Relaxed structures: Ag7Cu2

One point defect at a time was put into Ag7Cu2: Cu vacancy; Ag vacancy (site 2 of 4); B interstitial. The perfect cell has 36 atoms. Its lattice was held, and the atoms relaxed.

Ag7Cu2 (C2/m), relaxed in r2SCAN+D3(BJ)-ATM:
{"group": "C2/m", "cell": {"a": 4.085, "b": 4.085, "c": 17.177, "beta": 96.83}, "sites": [["Ag", "2a", 0, 0, 0], ["Ag", "4i", 0.0598, 0.5, 0.1198], ["Ag", "4i", 0.1604, 0.5, 0.3206], ["Ag", "4i", 0.2202, 0, 0.4403], ["Cu", "4i", 0.1101, 0, 0.2202]]}

A neutral Cu vacancy in Ag7Cu2 (C2/m), 36-atom cell, relaxed in r2SCAN:
35
Lattice="0 -5.7993 0 5.7993 0 0 -1.4498 1.4498 17.1381" pbc="T T T"
Ag 0 -2.899 0.037
Ag 2.899 -2.899 0.049
Ag 0 0.001 0.049
Ag 2.9 0 0.032
Ag 1.472 -4.372 2.109
Ag 4.327 -4.371 2.11
Ag 1.471 -1.428 2.11
Ag 4.327 -1.427 2.114
Cu 0.001 -2.901 3.77
Cu 2.899 -2.9 3.771
Cu 0.001 0.001 3.771
Ag 1.473 -4.372 5.431
Ag 4.328 -4.371 5.432
Ag 1.471 -1.428 5.432
Ag 4.327 -1.427 5.431
Ag 0 -2.9 7.509
Ag 2.9 -2.9 7.497
Ag 0 0 7.497
Ag 2.9 0 7.514
Ag 1.448 -4.348 9.569
Ag 4.352 -4.348 9.569
Ag 1.448 -1.452 9.569
Ag 4.351 -1.452 9.568
Ag 0.001 -2.901 11.645
Ag 2.9 -2.899 11.639
Ag 0 -0.001 11.639
Ag 2.899 0 11.638
Cu 1.451 -4.351 13.376
Cu 4.349 -4.35 13.375
Cu 1.451 -1.449 13.375
Cu 4.348 -1.448 13.372
Ag -0.002 -2.898 15.109
Ag 2.901 -2.898 15.108
Ag -0.002 -0.001 15.108
Ag 2.901 -0.001 15.109

A neutral Cu vacancy in Ag7Cu2 (C2/m), 36-atom cell, relaxed in PBEsol:
35
Lattice="0 -5.7362 0 5.7362 0 0 -1.434 1.4341 16.9673" pbc="T T T"
Ag 0 -2.868 0.045
Ag 2.868 -2.868 0.048
Ag 0 0.001 0.048
Ag 2.868 0 0.031
Ag 1.456 -4.324 2.082
Ag 4.28 -4.323 2.082
Ag 1.455 -1.412 2.082
Ag 4.279 -1.411 2.084
Cu 0 -2.868 3.735
Cu 2.868 -2.868 3.736
Cu 0 0 3.736
Ag 1.457 -4.325 5.389
Ag 4.281 -4.323 5.391
Ag 1.455 -1.413 5.391
Ag 4.28 -1.412 5.39
Ag 0 -2.868 7.43
Ag 2.868 -2.868 7.427
Ag 0 0 7.427
Ag 2.868 0 7.443
Ag 1.432 -4.3 9.469
Ag 4.305 -4.3 9.469
Ag 1.432 -1.437 9.469
Ag 4.304 -1.436 9.468
Ag 0.001 -2.869 11.516
Ag 2.869 -2.868 11.509
Ag 0 0 11.509
Ag 2.868 0 11.506
Cu 1.436 -4.304 13.242
Cu 4.301 -4.304 13.239
Cu 1.436 -1.433 13.239
Cu 4.3 -1.432 13.237
Ag -0.002 -2.866 14.967
Ag 2.87 -2.866 14.968
Ag -0.002 -0.002 14.968
Ag 2.87 -0.002 14.97

A neutral Ag vacancy (site 2 of 4) in Ag7Cu2 (C2/m), 36-atom cell, relaxed in r2SCAN:
35
Lattice="0 -5.7993 0 5.7993 0 0 -1.4498 1.4498 17.1381" pbc="T T T"
Ag 2.9 -2.9 0.007
Ag 5.798 -2.898 0.002
Ag 0 0 0.007
Ag 2.901 -0.001 0.007
Ag 1.449 -4.348 2.07
Ag 4.352 -4.348 2.073
Ag 1.448 -1.452 2.073
Ag 4.352 -1.452 2.081
Cu 0.006 -2.906 3.809
Cu 2.894 -2.905 3.814
Cu 0.006 0.005 3.814
Cu 2.895 0.004 3.801
Ag 1.466 -4.366 5.545
Ag 4.336 -4.364 5.537
Ag 1.464 -1.436 5.537
Ag 4.335 -1.435 5.53
Ag -0.001 -2.898 7.546
Ag 2.901 -2.896 7.543
Ag -0.004 -0.002 7.543
Ag 1.466 -4.365 9.541
Ag 4.334 -4.364 9.544
Ag 1.464 -1.435 9.544
Ag 4.333 -1.433 9.545
Ag 0 -2.9 11.626
Ag 2.9 -2.899 11.605
Ag -0.001 -0.001 11.605
Ag 2.9 0 11.613
Cu 1.451 -4.351 13.345
Cu 4.348 -4.35 13.347
Cu 1.45 -1.449 13.347
Cu 4.349 -1.449 13.345
Ag 0.001 -2.9 15.079
Ag 2.899 -2.899 15.077
Ag 0 0 15.077
Ag 2.899 0 15.079

A neutral Ag vacancy (site 2 of 4) in Ag7Cu2 (C2/m), 36-atom cell, relaxed in PBEsol:
35
Lattice="0 -5.7362 0 5.7362 0 0 -1.434 1.434 16.9673" pbc="T T T"
Ag 2.868 -2.868 0.007
Ag 5.735 -2.867 0.002
Ag 0 0 0.007
Ag 2.869 -0.001 0.007
Ag 1.433 -4.301 2.042
Ag 4.304 -4.3 2.044
Ag 1.432 -1.436 2.044
Ag 4.304 -1.436 2.049
Cu 0.003 -2.872 3.775
Cu 2.865 -2.871 3.778
Cu 0.003 0.003 3.778
Cu 2.866 0.002 3.764
Ag 1.45 -4.318 5.502
Ag 4.288 -4.317 5.497
Ag 1.449 -1.42 5.497
Ag 4.287 -1.419 5.494
Ag -0.001 -2.867 7.476
Ag 2.869 -2.866 7.472
Ag -0.002 -0.001 7.472
Ag 1.45 -4.318 9.442
Ag 4.287 -4.317 9.444
Ag 1.449 -1.418 9.444
Ag 4.285 -1.417 9.444
Ag 0 -2.868 11.491
Ag 2.869 -2.867 11.476
Ag -0.001 0 11.476
Ag 2.868 0 11.487
Cu 1.433 -4.301 13.21
Cu 4.303 -4.3 13.211
Cu 1.432 -1.435 13.211
Cu 4.304 -1.436 13.21
Ag 0.001 -2.869 14.94
Ag 2.868 -2.868 14.936
Ag 0 0 14.936
Ag 2.868 0 14.935

A neutral B interstitial in Ag7Cu2 (C2/m), 36-atom cell, relaxed in r2SCAN:
37
Lattice="0 -5.7993 0 5.7993 0 0 -1.4498 1.4498 17.1381" pbc="T T T"
Ag 0.047 -2.852 0.157
Ag 2.852 -2.852 0.155
Ag 0.049 -0.049 0.154
Ag 2.852 -0.047 0.157
Ag 4.351 -4.351 2.059
Ag 1.448 -4.35 2.16
Ag 4.35 -1.448 2.16
Ag 1.449 -1.449 2.258
Cu -0.055 -2.954 3.839
Cu 2.954 -2.954 3.829
Cu -0.056 0.056 3.844
Cu 2.954 0.055 3.839
Ag 1.455 -4.343 5.519
Ag 1.455 -1.455 5.457
Ag 4.343 -1.455 5.519
Ag 4.342 -4.342 5.59
Ag 0.013 -2.889 7.531
Ag 0.012 -0.012 7.491
Ag 2.889 -0.013 7.531
Ag 2.89 -2.89 7.571
Ag 1.413 -4.388 9.527
Ag 4.388 -4.388 9.52
Ag 1.411 -1.411 9.542
Ag 4.388 -1.413 9.527
Ag 2.905 -2.905 11.301
Ag 0.002 -2.9 11.618
Ag 2.9 -0.002 11.618
Ag -0.002 0.002 11.709
Cu 1.475 -4.326 13.412
Cu 4.322 -4.322 13.411
B 2.897 -2.897 13.418
Cu 1.472 -1.472 13.412
Cu 4.326 -1.475 13.412
Ag -0.001 0.001 15.108
Ag 0 -2.9 15.206
Ag 2.9 0 15.206
Ag 2.901 -2.901 15.535

A neutral B interstitial in Ag7Cu2 (C2/m), 36-atom cell, relaxed in PBEsol:
37
Lattice="0 -5.7362 0 5.7362 0 0 -1.434 1.434 16.9673" pbc="T T T"
Ag 0.041 -2.827 0.153
Ag 2.827 -2.827 0.15
Ag 0.043 -0.043 0.15
Ag 2.827 -0.041 0.153
Ag 4.303 -4.303 2.047
Ag 1.432 -4.303 2.129
Ag 4.303 -1.432 2.129
Ag 1.433 -1.433 2.211
Cu -0.043 -2.91 3.804
Cu 2.911 -2.911 3.795
Cu -0.043 0.043 3.808
Cu 2.91 0.043 3.804
Ag 1.439 -1.439 5.429
Ag 1.439 -4.296 5.476
Ag 4.295 -4.295 5.53
Ag 4.296 -1.439 5.476
Ag 0.009 -0.009 7.424
Ag 0.009 -2.86 7.461
Ag 2.86 -2.86 7.496
Ag 2.86 -0.009 7.461
Ag 1.4 -4.336 9.432
Ag 4.337 -4.337 9.427
Ag 1.399 -1.399 9.443
Ag 4.336 -1.4 9.432
Ag 2.871 -2.871 11.199
Ag 0 -2.868 11.496
Ag 2.868 0 11.496
Ag -0.001 0.001 11.559
Cu 1.446 -4.29 13.276
Cu 4.289 -4.289 13.277
B 2.867 -2.867 13.28
Cu 1.445 -1.445 13.275
Cu 4.29 -1.446 13.276
Ag -0.001 0.001 14.988
Ag 0.001 -2.869 15.058
Ag 2.869 -0.001 15.058
Ag 2.869 -2.869 15.362

A neutral B interstitial in Ag7Cu2 (C2/m), 36-atom cell, relaxed in r2SCAN+D3(BJ)-ATM:
37
Lattice="0 -5.7773 0 5.7773 0 0 -1.4443 1.4443 17.0548" pbc="T T T"
Ag 0.046 -2.842 0.156
Ag 2.842 -2.842 0.154
Ag 0.048 -0.048 0.153
Ag 2.842 -0.046 0.156
Ag 1.442 -4.334 2.149
Ag 4.334 -4.334 2.051
Ag 4.334 -1.442 2.149
Ag 1.443 -1.443 2.244
Cu -0.052 -2.94 3.821
Cu 2.941 -2.941 3.812
Cu -0.053 0.053 3.826
Cu 2.94 0.052 3.821
Ag 1.45 -1.45 5.436
Ag 1.45 -4.326 5.494
Ag 4.326 -1.45 5.494
Ag 4.325 -4.325 5.561
Ag 0.012 -2.879 7.495
Ag 2.879 -2.879 7.535
Ag 0.012 -0.012 7.455
Ag 2.878 -0.012 7.495
Ag 1.408 -4.371 9.481
Ag 4.371 -4.371 9.474
Ag 1.406 -1.406 9.495
Ag 4.371 -1.408 9.481
Ag 2.893 -2.893 11.245
Ag 0.001 -2.889 11.561
Ag -0.002 0.002 11.645
Ag 2.889 -0.001 11.561
Cu 1.465 -4.313 13.346
Cu 4.31 -4.31 13.346
Cu 1.463 -1.463 13.346
Cu 4.313 -1.465 13.346
B 2.886 -2.886 13.352
Ag -0.001 0.001 15.041
Ag 0 -2.889 15.131
Ag 2.889 0 15.131
Ag 2.89 -2.89 15.459
